In4AlP3As2 (Cm)

The starting structure is that of InP (F-43m), with 2/5 of the P replaced by As and 1/5 of the In replaced by Al in one ordered arrangement.

The geometry is from PBEsol (GPAW, 550 eV cutoff) under symmetry constraints. Single-point runs followed with the hybrid HSE06@PBE (GPAW) and LDA (VASP). Values from the machine-learned potential MACE-MPA-0 follow a separate relaxation.

Computing times, on virtual CPUs of a shared server
Method | k-points | One run
PBEsol (GPAW) | 6×5×6 | 4 min on 6 CPUs
LDA (VASP) | 6×5×6 | not given
HSE06@PBE (GPAW) | 4×3×4 | 14 min on 4 CPUs
MACE-MPA-0 | n/a | under 1 s on 1 CPU
One run is the wall time to compute the 10-atom cell from scratch, at fixed geometry with those k-points, plus any analysis of its bands, orbitals and charges, which differs between methods.

The formation energy's elemental references include orthorhombic P.

The crystal is monoclinic (Cm). Its primitive cell in extended XYZ format, in Å:
10
Lattice="0 4.1561 0 -1.5982 0 5.6428 10.768 -2.078 -0.0056" pbc="T T T"
Al 9.188 2.078 5.571
P 0.663 0 4.801
P 3.571 2.078 2.575
P 7.686 2.078 3.735
As -0.324 2.078 1.251
As 6.342 0 0.32
In 1.176 2.078 3.415
In 3.856 0 1.141
In 5.25 2.078 4.484
In 8.042 0 2.304

Al has 2 As at 2.48 and 2 P at 2.37 Å.

At 0 K, PBEsol finds no imaginary vibration at the zone centre.

Property | Method and value
Band gap (eV) | PBEsol gives 0.57, HSE06@PBE gives 1.31, LDA gives 0.47
Formation energy (eV/atom) | PBEsol gives −0.269, MACE-MPA-0 gives −0.300
Volume per atom (Å³) | PBEsol gives 25.25, MACE-MPA-0 gives 26.42
Bulk modulus (GPa) | MACE-MPA-0 gives 67
Harmonic-mean electron mass (m_e) | PBEsol gives 0.051
Harmonic-mean hole mass (m_e) | PBEsol gives 0.12

In PBEsol the gap is direct; the valence edge is mainly As p and P p; the conduction edge is mainly In s and P s.